Relaxed structures: Hf4Zr2C3N3

One point defect at a time was put into Hf4Zr2C3N3: Zr vacancy (site 2 of 2); Hf vacancy (site 1 of 4); Hf vacancy (site 4 of 4). The perfect cell has 24 atoms. Its lattice was held, and the atoms relaxed.

Hf4Zr2C3N3 (Pmm2), relaxed in r2SCAN:
{"group": "Pmm2", "cell": {"a": 3.258, "b": 4.603, "c": 9.777}, "sites": [["C", "1b", 0, 0.5, 0.669], ["C", "1c", 0.5, 0, 0.167], ["C", "1c", 0.5, 0, 0.501], ["Hf", "1a", 0, 0, 0.3341], ["Hf", "1a", 0, 0, 0.6637], ["Hf", "1d", 0.5, 0.5, 0.5013], ["Hf", "1d", 0.5, 0.5, 0.8305], ["N", "1b", 0, 0.5, 0.3345], ["N", "1b", 0, 0.5, 0.9968], ["N", "1c", 0.5, 0, 0.8321], ["Zr", "1a", 0, 0, 0.0027], ["Zr", "1d", 0.5, 0.5, 0.1674]]}

Hf4Zr2C3N3 (Pmm2), relaxed in PBEsol:
{"group": "Pmm2", "cell": {"a": 3.237, "b": 4.571, "c": 9.71}, "sites": [["C", "1b", 0, 0.5, 0.6687], ["C", "1c", 0.5, 0, 0.1668], ["C", "1c", 0.5, 0, 0.501], ["Hf", "1a", 0, 0, 0.334], ["Hf", "1a", 0, 0, 0.6645], ["Hf", "1d", 0.5, 0.5, 0.5008], ["Hf", "1d", 0.5, 0.5, 0.8313], ["N", "1b", 0, 0.5, 0.3342], ["N", "1b", 0, 0.5, 0.9974], ["N", "1c", 0.5, 0, 0.8322], ["Zr", "1a", 0, 0, 0.0018], ["Zr", "1d", 0.5, 0.5, 0.1673]]}

A neutral Zr vacancy (site 2 of 2) in Hf4Zr2C3N3 (Pmm2), 24-atom cell, relaxed in r2SCAN:
23
Lattice="-3.2577 4.603 0 -3.2577 -4.603 0 3.2577 0 9.7774" pbc="T T T"
Zr -3.258 0 0.076
Zr 0 0 0.076
C -4.887 -0.096 1.621
C -1.629 0.096 1.621
Zr -1.629 2.301 1.685
Hf -3.258 0 3.24
Hf 0 0 3.24
N -3.342 -2.301 3.349
N -3.173 2.301 3.349
Hf -1.629 -2.301 4.785
C -1.629 -4.588 4.885
C -1.629 -0.015 4.885
Hf -1.629 2.301 4.918
C 0.006 -2.301 6.54
Hf -3.258 0 6.487
Hf 0 0 6.487
C -0.006 2.301 6.54
Hf -1.629 -2.301 8.108
N -1.629 0.01 8.152
N 1.629 -0.01 8.152
Hf -1.629 2.301 8.219
N -0.077 -2.301 9.639
N 0.077 2.301 9.639

A neutral Zr vacancy (site 2 of 2) in Hf4Zr2C3N3 (Pmm2), 24-atom cell, relaxed in PBEsol:
23
Lattice="-3.2371 4.5711 0 -3.2371 -4.5711 0 3.2371 0 9.7101" pbc="T T T"
Zr -3.237 0 0.063
Zr 0 0 0.063
C -4.856 -0.085 1.61
C -1.619 0.085 1.61
Zr -1.619 2.286 1.663
Hf -3.237 0 3.218
Hf 0 0 3.218
N -3.315 -2.286 3.316
N -3.159 2.286 3.316
Hf -1.619 -2.286 4.754
C -1.619 -4.559 4.851
C -1.619 -0.012 4.851
Hf -1.619 2.286 4.879
Hf -3.237 0 6.45
Hf 0 0 6.45
C 0.006 -2.286 6.494
C -0.006 2.286 6.494
Hf -1.619 -2.286 8.056
N -1.619 0.007 8.097
N 1.619 -0.007 8.097
Hf -1.619 2.286 8.166
N -0.074 -2.286 9.591
N 0.074 2.286 9.591

A neutral Hf vacancy (site 1 of 4) in Hf4Zr2C3N3 (Pmm2), 24-atom cell, relaxed in r2SCAN:
23
Lattice="-3.2577 4.603 0 -3.2577 -4.603 0 3.2577 0 9.7774" pbc="T T T"
Zr -3.258 0 0.01
Zr 0 0 0.114
C -4.833 0 1.53
C -1.682 0 1.53
Zr -1.629 -2.301 1.719
Zr -1.629 2.301 1.719
N -3.258 -2.164 3.255
Hf -3.258 0 3.313
N -3.258 2.164 3.255
Hf -1.629 -2.301 4.851
Hf -1.629 2.301 4.851
C -4.829 0 4.957
C -1.686 0 4.957
Hf 0 0 6.385
C 0 -2.287 6.546
Hf -3.258 0 6.508
C 0 2.287 6.546
Hf -1.629 -2.301 8.108
N -1.638 0 8.138
N 1.638 0 8.138
Hf -1.629 2.301 8.108
N 0 -2.31 9.763
N 0 2.31 9.763

A neutral Hf vacancy (site 1 of 4) in Hf4Zr2C3N3 (Pmm2), 24-atom cell, relaxed in PBEsol:
23
Lattice="-3.2371 4.5711 0 -3.2371 -4.5711 0 3.2371 0 9.7101" pbc="T T T"
Zr -3.237 0 0.006
Zr 0 0 0.098
C -4.807 0 1.532
C -1.667 0 1.532
Zr -1.619 -2.286 1.7
Zr -1.619 2.286 1.7
N -3.237 -2.163 3.232
N -3.237 2.163 3.232
Hf -3.237 0 3.282
Hf -1.619 -2.286 4.814
Hf -1.619 2.286 4.814
C -4.806 0 4.913
C -1.668 0 4.913
Hf 0 0 6.363
C 0 -2.274 6.497
Hf -3.237 0 6.467
C 0 2.274 6.497
Hf -1.619 -2.286 8.061
N -1.626 0 8.082
N 1.626 0 8.082
Hf -1.619 2.286 8.061
N 0 -2.293 9.701
N 0 2.293 9.701

A neutral Hf vacancy (site 4 of 4) in Hf4Zr2C3N3 (Pmm2), 24-atom cell, relaxed in r2SCAN:
23
Lattice="-3.2577 4.603 0 -3.2577 -4.603 0 3.2577 0 9.7774" pbc="T T T"
N -3.184 -2.301 0.109
N -3.331 2.301 0.109
Zr -1.629 2.301 1.516
Zr -1.629 -2.301 1.645
C -4.887 -0.009 1.609
C -1.629 0.009 1.609
N -3.27 -2.301 3.256
Hf -3.258 0 3.274
Hf 0 0 3.274
N -3.246 2.301 3.256
C -1.629 -4.585 4.894
C -1.629 -0.018 4.894
Hf -1.629 2.301 4.882
Hf -1.629 -2.301 5.017
C 0.064 -2.301 6.464
C -0.064 2.301 6.464
Hf -3.258 0 6.552
Hf 0 0 6.552
Hf -1.629 2.301 8.071
N 1.629 -0.152 8.151
N -1.629 0.152 8.151
Zr -3.258 0 9.726
Zr 0 0 9.726

A neutral Hf vacancy (site 4 of 4) in Hf4Zr2C3N3 (Pmm2), 24-atom cell, relaxed in PBEsol:
23
Lattice="-3.2371 4.5711 0 -3.2371 -4.5711 0 3.2371 0 9.7101" pbc="T T T"
N -3.168 -2.286 0.097
N -3.306 2.286 0.097
Zr -1.619 2.286 1.512
Zr -1.619 -2.286 1.634
C -4.856 -0.007 1.598
C -1.619 0.007 1.598
N -3.249 -2.286 3.234
Hf -3.237 0 3.249
Hf 0 0 3.249
N -3.225 2.286 3.234
Hf -1.619 2.286 4.847
C -1.619 -4.557 4.861
C -1.619 -0.014 4.861
Hf -1.619 -2.286 4.963
C 0.055 -2.286 6.429
C -0.055 2.286 6.429
Hf -3.237 0 6.511
Hf 0 0 6.511
Hf -1.619 2.286 8.033
N 1.619 -0.133 8.094
N -1.619 0.133 8.094
Zr -3.237 0 9.657
Zr 0 0 9.657
